Relaxed structures: LiMgF3

In LiMgF3, every Mg atom was replaced by Ca or Zn. Each began in the structure of LiMgF3, and the atoms and the lattice relaxed within its symmetry.

LiCaF3 (Cmcm), unstable to distortion according to a learned potential, relaxed in PBE (VASP):
{"group": "Cmcm", "cell": {"a": 3.22, "b": 10.113, "c": 8.13}, "sites": [["Ca", "4a", 0, 0, 0], ["F", "4c", 0, 0.1117, 0.75], ["F", "8f", 0, 0.3623, 0.5816], ["Li", "4c", 0, 0.2638, 0.25]]}
